Ga3BN2P2 (Pm)

Ga3BN2P2 was modelled from Ga3BN2As2 (Pm; itself made from GaN by substitution) by replacing As by P.

Our DFT code relaxed the cell in PBEsol, with our DFT code's soft PAW datasets, plane waves to 420 eV, Gaussian smearing of 0.1 eV.

Computing times, on virtual CPUs of a shared Intel Xeon server
Method | k-points | One run
PBEsol (our DFT code) | 8×13×5 | 3.5 min on 2 CPUs
HISS (our DFT code) | 4×8×3 | 4.8 min on 4 CPUs
HSE06 (VASP) | 4×8×3 | not given
One run is the wall time to compute the 8-atom cell from scratch, at fixed geometry with those k-points, plus any analysis of its bands, orbitals and charges, which differs between methods.

A machine-learned potential finds that this structure, once disturbed, distorts and gains at least 36 meV per atom. The formation energy's elemental references include orthorhombic P. The density of states is a broadened average over interpolated bands, and can be 20% or more from the value at the Fermi level itself.

Monoclinic, Pm (No. 6), with a = 4.803 Å, b = 2.695 Å, c = 8.712 Å, β = 93.4°
B 1a (0.958, 0, 0.726)
N 1b (0.090, 1/2, 0.747), 1a (0.657, 0, 0.684)
Ga 1b (0.478, 1/2, 0.794), 1b (0.072, 1/2, 0.142), 1a (0.593, 0, 0.458)
P 1b (0.564, 1/2, 0.063), 1a (0.088, 0, 0.385)

Method | Formation energy (eV/atom) | Volume per atom (Å³) | Density of states at E_F (states/eV per atom)
PBEsol | −0.260 | 14.07 | 0.18

It has no band gap in PBEsol, and the states at the Fermi level are mainly P p and Ga p. The machine-learned potential PET-OMAD-S has no result, as it relaxes the parent to another structure.